Relaxed structures: TiPt3

In TiPt3, one Pt atom in 24 (site 2 of 2) was replaced by Be or Ca. All runs used one cell of 32 atoms, in which the atoms and the lattice relaxed.

Be substituting for Pt (site 2 of 2) in TiPt3 (P63/mmc), 1 in 24, relaxed in r2SCAN:
{"group": "Amm2", "cell": {"a": 18.046, "b": 5.537, "c": 9.575}, "sites": [["Be", "2b", 0.5, 0, 0.2072], ["Pt", "2a", 0, 0, 0.1655], ["Pt", "4c", 0.1259, 0, 0.5003], ["Pt", "4c", 0.2537, 0, 0.8339], ["Pt", "4c", 0.375, 0, 0.4944], ["Pt", "4d", 0, 0.2496, 0.4162], ["Pt", "4e", 0.5, 0.2471, 0.9252], ["Pt", "8f", 0.126, 0.25, 0.7505], ["Pt", "8f", 0.2516, 0.2497, 0.0842], ["Pt", "8f", 0.3824, 0.2465, 0.241], ["Ti", "2a", 0, 0, 0.6668], ["Ti", "2b", 0.5, 0, 0.6627], ["Ti", "4c", 0.1254, 0, 0.9998], ["Ti", "4c", 0.2503, 0, 0.3324], ["Ti", "4c", 0.3747, 0, 0.9953]]}

Be substituting for Pt (site 2 of 2) in TiPt3 (P63/mmc), 1 in 24, relaxed in PBEsol:
{"group": "Amm2", "cell": {"a": 17.941, "b": 5.508, "c": 9.521}, "sites": [["Be", "2a", 0, 0, 0.7964], ["Pt", "2b", 0.5, 0, 0.8342], ["Pt", "4c", 0.1246, 0, 0.5044], ["Pt", "4c", 0.2466, 0, 0.1664], ["Pt", "4c", 0.3741, 0, 0.4999], ["Pt", "4d", 0, 0.2478, 0.0758], ["Pt", "4e", 0.5, 0.2495, 0.5838], ["Pt", "8f", 0.1183, 0.2465, 0.7579], ["Pt", "8f", 0.2485, 0.25, 0.4161], ["Pt", "8f", 0.374, 0.25, 0.7497], ["Ti", "2a", 0, 0, 0.3356], ["Ti", "2b", 0.5, 0, 0.3332], ["Ti", "4c", 0.1253, 0, 0.0046], ["Ti", "4c", 0.2495, 0, 0.6677], ["Ti", "4c", 0.3746, 0, 0.0003]]}

Be substituting for Pt (site 2 of 2) in TiPt3 (P63/mmc), 1 in 24, relaxed in HSE06:
{"group": "Amm2", "cell": {"a": 17.98, "b": 5.523, "c": 9.546}, "sites": [["Be", "2b", 0.5, 0, 0.2082], ["Pt", "2a", 0, 0, 0.166], ["Pt", "4c", 0.1257, 0, 0.5008], ["Pt", "4c", 0.254, 0, 0.8333], ["Pt", "4c", 0.3744, 0, 0.4934], ["Pt", "4d", 0, 0.2497, 0.4166], ["Pt", "4e", 0.5, 0.2463, 0.9259], ["Pt", "8f", 0.126, 0.25, 0.7511], ["Pt", "8f", 0.2515, 0.2496, 0.084], ["Pt", "8f", 0.3825, 0.2469, 0.2403], ["Ti", "2a", 0, 0, 0.6672], ["Ti", "2b", 0.5, 0, 0.6615], ["Ti", "4c", 0.1253, 0, 0.0001], ["Ti", "4c", 0.2499, 0, 0.3324], ["Ti", "4c", 0.3746, 0, 0.9952]]}

Be substituting for Pt (site 2 of 2) in TiPt3 (P63/mmc), 1 in 24, relaxed in HSE12:
{"group": "Amm2", "cell": {"a": 17.953, "b": 5.516, "c": 9.534}, "sites": [["Be", "2b", 0.5, 0, 0.2073], ["Pt", "2a", 0, 0, 0.1663], ["Pt", "4c", 0.1256, 0, 0.5011], ["Pt", "4c", 0.2541, 0, 0.8332], ["Pt", "4c", 0.3739, 0, 0.4927], ["Pt", "4d", 0, 0.2497, 0.4168], ["Pt", "4e", 0.5, 0.2456, 0.9264], ["Pt", "8f", 0.1261, 0.2499, 0.7514], ["Pt", "8f", 0.2514, 0.2495, 0.0841], ["Pt", "8f", 0.3824, 0.2472, 0.2401], ["Ti", "2a", 0, 0, 0.6675], ["Ti", "2b", 0.5, 0, 0.6604], ["Ti", "4c", 0.1253, 0, 0.0003], ["Ti", "4c", 0.2499, 0, 0.3325], ["Ti", "4c", 0.3748, 0, 0.9952]]}

Ca substituting for Pt (site 2 of 2) in TiPt3 (P63/mmc), 1 in 24, relaxed in r2SCAN:
{"group": "Amm2", "cell": {"a": 18.248, "b": 5.599, "c": 9.604}, "sites": [["Ca", "2b", 0.5, 0, 0.1815], ["Pt", "2a", 0, 0, 0.166], ["Pt", "4c", 0.1244, 0, 0.4984], ["Pt", "4c", 0.2453, 0, 0.8354], ["Pt", "4c", 0.3758, 0, 0.5], ["Pt", "4d", 0, 0.25, 0.4163], ["Pt", "4e", 0.5, 0.2443, 0.9271], ["Pt", "8f", 0.1235, 0.2491, 0.2481], ["Pt", "8f", 0.2484, 0.2483, 0.5833], ["Pt", "8f", 0.3719, 0.2464, 0.749], ["Ti", "2a", 0, 0, 0.6661], ["Ti", "2b", 0.5, 0, 0.6646], ["Ti", "4c", 0.1227, 0, 0.9999], ["Ti", "4c", 0.2491, 0, 0.3341], ["Ti", "4c", 0.3655, 0, 0.9888]]}

Ca substituting for Pt (site 2 of 2) in TiPt3 (P63/mmc), 1 in 24, relaxed in PBEsol:
{"group": "Amm2", "cell": {"a": 18.144, "b": 5.558, "c": 9.557}, "sites": [["Ca", "2b", 0.5, 0, 0.1736], ["Pt", "2a", 0, 0, 0.1666], ["Pt", "4c", 0.1244, 0, 0.4991], ["Pt", "4c", 0.2456, 0, 0.8355], ["Pt", "4c", 0.3764, 0, 0.501], ["Pt", "4d", 0, 0.2498, 0.4167], ["Pt", "4e", 0.5, 0.2482, 0.9221], ["Pt", "8f", 0.1236, 0.2492, 0.2488], ["Pt", "8f", 0.2486, 0.2482, 0.5836], ["Pt", "8f", 0.3719, 0.2474, 0.7493], ["Ti", "2a", 0, 0, 0.6665], ["Ti", "2b", 0.5, 0, 0.6706], ["Ti", "4c", 0.1229, 0, 0.0002], ["Ti", "4c", 0.2491, 0, 0.3346], ["Ti", "4c", 0.3657, 0, 0.9887]]}

Ca substituting for Pt (site 2 of 2) in TiPt3 (P63/mmc), 1 in 24, relaxed in HSE06:
{"group": "Amm2", "cell": {"a": 18.171, "b": 5.591, "c": 9.58}, "sites": [["Ca", "2a", 0, 0, 0.8133], ["Pt", "2b", 0.5, 0, 0.8343], ["Pt", "4c", 0.1254, 0, 0.5001], ["Pt", "4c", 0.2548, 0, 0.1653], ["Pt", "4c", 0.3756, 0, 0.5021], ["Pt", "4d", 0, 0.2419, 0.0697], ["Pt", "4e", 0.5, 0.2498, 0.5839], ["Pt", "8f", 0.1286, 0.246, 0.2504], ["Pt", "8f", 0.2517, 0.2485, 0.4172], ["Pt", "8f", 0.3767, 0.2493, 0.7523], ["Ti", "2a", 0, 0, 0.3402], ["Ti", "2b", 0.5, 0, 0.3343], ["Ti", "4c", 0.1341, 0, 0.0113], ["Ti", "4c", 0.2509, 0, 0.6665], ["Ti", "4c", 0.3773, 0, 0.0003]]}

Ca substituting for Pt (site 2 of 2) in TiPt3 (P63/mmc), 1 in 24, relaxed in HSE12:
{"group": "Amm2", "cell": {"a": 18.142, "b": 5.586, "c": 9.57}, "sites": [["Ca", "2a", 0, 0, 0.811], ["Pt", "2b", 0.5, 0, 0.8343], ["Pt", "4c", 0.1262, 0, 0.5005], ["Pt", "4c", 0.2548, 0, 0.1656], ["Pt", "4c", 0.3756, 0, 0.5022], ["Pt", "4d", 0, 0.2411, 0.0682], ["Pt", "4e", 0.5, 0.2498, 0.584], ["Pt", "8f", 0.1287, 0.2458, 0.2504], ["Pt", "8f", 0.2518, 0.2486, 0.4174], ["Pt", "8f", 0.3768, 0.2493, 0.7524], ["Ti", "2a", 0, 0, 0.3415], ["Ti", "2b", 0.5, 0, 0.3345], ["Ti", "4c", 0.1337, 0, 0.0114], ["Ti", "4c", 0.2508, 0, 0.6667], ["Ti", "4c", 0.3773, 0, 0.0004]]}
